Relaxed structures: VCr8

Films of VCr8 with (100) faces were cut to different thicknesses. Each has the bulk's composition, and bare surfaces. The in-plane lattice was held at the bulk's, and all atoms relaxed.

The (100) surface of VCr8 (I4/mmm), 4.2 Å film, spin-polarized, relaxed in r2SCAN (doubtful):
9
Lattice="8.5329 0 0 0 2.8422 0 0 0 15.8626" pbc="T T F"
Cr 0 0 6.326
Cr 2.806 0 6.264
Cr 5.727 0 6.264
Cr 1.423 1.421 7.931
V 4.266 1.421 7.931
Cr 7.11 1.421 7.931
Cr 0 0 9.536
Cr 2.806 0 9.599
Cr 5.727 0 9.599

The (100) surface of VCr8 (I4/mmm), 4.2 Å film, spin-polarized, relaxed in PBEsol (doubtful):
9
Lattice="8.486 0 0 0 2.8269 0 0 0 15.8626" pbc="T T F"
Cr 0 0 6.606
Cr 2.799 0 6.591
Cr 5.687 0 6.591
Cr 1.41 1.413 7.931
V 4.243 1.413 7.931
Cr 7.076 1.413 7.931
Cr 0 0 9.256
Cr 2.799 0 9.272
Cr 5.687 0 9.272

The (100) surface of VCr8 (I4/mmm), 8.5 Å film, relaxed in r2SCAN (doubtful: a missing or small moment may come from starting with too little spin, or none):
18
Lattice="8.5329 0 0 0 2.8422 0 0 0 20.1056" pbc="T T F"
Cr 0 0 6.496
Cr 2.441 0 6.6
Cr 6.092 0 6.6
V 4.266 1.421 7.792
Cr 1.383 1.421 7.957
Cr 7.15 1.421 7.957
Cr 2.84 0 9.348
Cr 5.693 0 9.348
Cr 0 0 9.43
Cr 4.266 1.421 10.676
Cr 1.427 1.421 10.757
Cr 7.106 1.421 10.757
Cr 2.884 0 12.149
Cr 5.649 0 12.149
V 0 0 12.314
Cr 1.826 1.421 13.505
Cr 6.707 1.421 13.505
Cr 4.266 1.421 13.609

The (100) surface of VCr8 (I4/mmm), 12.7 Å film, relaxed in r2SCAN (doubtful: a missing or small moment may come from starting with too little spin, or none):
27
Lattice="8.5329 0 0 0 2.8422 0 0 0 24.3486" pbc="T T F"
Cr 0 0 6.471
Cr 2.455 0 6.586
Cr 6.077 0 6.586
V 4.266 1.421 7.819
Cr 1.387 1.421 7.937
Cr 7.146 1.421 7.937
Cr 2.847 0 9.345
Cr 5.686 0 9.345
Cr 0 0 9.373
Cr 1.449 1.421 10.739
Cr 4.266 1.421 10.744
Cr 7.083 1.421 10.739
V 0 0 12.174
Cr 2.856 0 12.174
Cr 5.677 0 12.174
Cr 1.449 1.421 13.61
Cr 4.266 1.421 13.605
Cr 7.083 1.421 13.61
Cr 0 0 14.976
Cr 2.847 0 15.004
Cr 5.686 0 15.004
Cr 1.387 1.421 16.412
Cr 7.146 1.421 16.412
V 4.266 1.421 16.53
Cr 2.455 0 17.763
Cr 6.077 0 17.763
Cr 0 0 17.877

The (100) surface of VCr8 (I4/mmm), 12.7 Å film, relaxed in PBEsol (doubtful: a missing or small moment may come from starting with too little spin, or none):
27
Lattice="8.486 0 0 0 2.8269 0 0 0 24.3486" pbc="T T F"
Cr 0 0 6.528
Cr 2.507 0 6.628
Cr 5.979 0 6.628
V 4.243 1.413 7.846
Cr 1.386 1.413 7.951
Cr 7.1 1.413 7.951
Cr 0 0 9.379
Cr 2.833 0 9.364
Cr 5.653 0 9.364
Cr 1.439 1.413 10.75
Cr 7.047 1.413 10.75
Cr 4.243 1.413 10.755
V 0 0 12.174
Cr 2.841 0 12.174
Cr 5.645 0 12.174
Cr 1.439 1.413 13.599
Cr 4.243 1.413 13.593
Cr 7.047 1.413 13.599
Cr 0 0 14.969
Cr 2.833 0 14.985
Cr 5.653 0 14.985
Cr 1.386 1.413 16.397
Cr 7.1 1.413 16.397
V 4.243 1.413 16.503
Cr 2.507 0 17.721
Cr 5.979 0 17.721
Cr 0 0 17.821

The (100) surface of VCr8 (I4/mmm), 17.0 Å film, relaxed in r2SCAN (doubtful: a missing or small moment may come from starting with too little spin, or none):
36
Lattice="8.5329 0 0 0 2.8422 0 0 0 28.5916" pbc="T T F"
Cr 0 0 6.459
Cr 2.444 0 6.571
Cr 6.089 0 6.571
V 4.266 1.421 7.799
Cr 1.387 1.421 7.928
Cr 7.146 1.421 7.928
Cr 2.845 0 9.329
Cr 5.688 0 9.329
Cr 0 0 9.367
Cr 1.446 1.421 10.73
Cr 4.266 1.421 10.709
Cr 7.087 1.421 10.73
V 0 0 12.187
Cr 2.855 0 12.159
Cr 5.678 0 12.159
Cr 1.444 1.421 13.611
Cr 4.266 1.421 13.554
Cr 7.089 1.421 13.611
Cr 0 0 15.038
Cr 2.823 0 14.981
Cr 5.71 0 14.981
Cr 1.411 1.421 16.433
V 4.266 1.421 16.404
Cr 7.122 1.421 16.433
Cr 0 0 17.883
Cr 2.82 0 17.862
Cr 5.713 0 17.862
Cr 4.266 1.421 19.225
Cr 1.421 1.421 19.262
Cr 7.112 1.421 19.262
Cr 2.879 0 20.663
Cr 5.654 0 20.663
V 0 0 20.792
Cr 1.822 1.421 22.021
Cr 6.711 1.421 22.021
Cr 4.266 1.421 22.132

The (100) surface of VCr8 (I4/mmm), 17.0 Å film, relaxed in PBEsol (doubtful: a missing or small moment may come from starting with too little spin, or none):
36
Lattice="8.486 0 0 0 2.8269 0 0 0 28.5916" pbc="T T F"
Cr 0 0 6.522
Cr 2.484 0 6.626
Cr 6.002 0 6.626
V 4.243 1.413 7.84
Cr 1.385 1.413 7.957
Cr 7.101 1.413 7.957
Cr 0 0 9.384
Cr 2.831 0 9.36
Cr 5.655 0 9.36
Cr 4.243 1.413 10.732
Cr 1.436 1.413 10.753
Cr 7.05 1.413 10.753
V 0 0 12.194
Cr 2.84 0 12.17
Cr 5.646 0 12.17
Cr 1.434 1.413 13.613
Cr 4.243 1.413 13.559
Cr 7.052 1.413 13.613
Cr 0 0 15.032
Cr 2.809 0 14.978
Cr 5.677 0 14.978
Cr 1.403 1.413 16.422
V 4.243 1.413 16.398
Cr 7.083 1.413 16.422
Cr 2.807 0 17.839
Cr 5.679 0 17.839
Cr 0 0 17.859
Cr 1.412 1.413 19.232
Cr 4.243 1.413 19.207
Cr 7.074 1.413 19.232
Cr 2.858 0 20.635
Cr 5.628 0 20.635
V 0 0 20.752
Cr 1.759 1.413 21.965
Cr 6.727 1.413 21.965
Cr 4.243 1.413 22.07
